Computed properties of Co6Zn3SnPb2 (Immm)

Co6Zn3SnPb2 was built from Co2ZnSn (Fm-3m) by replacing 66.7% of the Sn by Pb in an ordered pattern.

How was it computed?
The geometry is from r2SCAN (500 eV cutoff) under symmetry constraints. Values from PBEsol and the machine-learned potential MACE-MPA-0 follow a separate relaxation.

Computing times, on virtual CPUs of a shared AMD EPYC server
Method | k-points | One run
r2SCAN | 8×8×8 | 3.3 min on 2 CPUs
PBEsol | 8×8×8 | 1.8 min on 2 CPUs
MACE-MPA-0 | n/a | under 1 s on 1 CPU
PBEsol+DMFT (w2dynamics) | 8×8×8 | not given
One run is the wall time to compute the 12-atom cell from scratch, at fixed geometry with those k-points, plus any analysis of its bands, orbitals and charges, which differs between methods. DMFT's k-points and times are for primitive cells, which can have fewer atoms, and one run covers its bands and all the iterations of its loop.

r2SCAN tends to overstate a metal's moments. The density of states is a broadened average over interpolated bands, and can be 20% or more from the value at the Fermi level itself. The spins were started parallel, and another order may lie lower.

Where are the atoms?
data_Co6Zn3SnPb2
_symmetry_space_group_name_H-M 'Immm'
_symmetry_Int_Tables_number 71
_cell_length_a 4.266
_cell_length_b 6.055
_cell_length_c 12.825
_cell_angle_alpha 90
_cell_angle_beta 90
_cell_angle_gamma 90
loop_
_atom_site_label
_atom_site_fract_x
_atom_site_fract_y
_atom_site_fract_z
Co1 0 0.2543 0.1635
Co2 0 0.2427 0.5
Zn1 0 0 0.335
Zn2 0 0 0
Pb1 0.5 0 0.1667
Sn1 0 0.5 0

What does the calculation predict?
Formation energy (eV/atom): r2SCAN gives 0.303, PBEsol gives 0.173, MACE-MPA-0 gives 0.196
Spin moment per atom (μB): r2SCAN gives 0.36, PBEsol gives 0.14
Volume per atom (Å³): r2SCAN gives 13.80, PBEsol gives 13.42, MACE-MPA-0 gives 14.06
Bulk modulus (GPa): PBEsol gives 161, MACE-MPA-0 gives 131
Density of states within 0.4 eV of E_F (states/eV per atom): r2SCAN gives 0.73, PBEsol gives 0.74
Shear modulus (GPa): PBEsol gives 34, MACE-MPA-0 gives 46

It has no band gap in r2SCAN, and the states at the Fermi level are mainly Co d. Dynamical mean-field theory (PBEsol+DMFT in w2dynamics; U = 7.3 eV and J = 0.88 eV on Co d) describes the paramagnet at 600 K. Such results depend on U and J. The paramagnet is a Fermi liquid. It has a mass enhancement of 1.7 and no large unscreened d moment.

What is known of its stability?
At 0 K, r2SCAN finds no imaginary vibration at the zone centre. In r2SCAN it is unstable against its elements.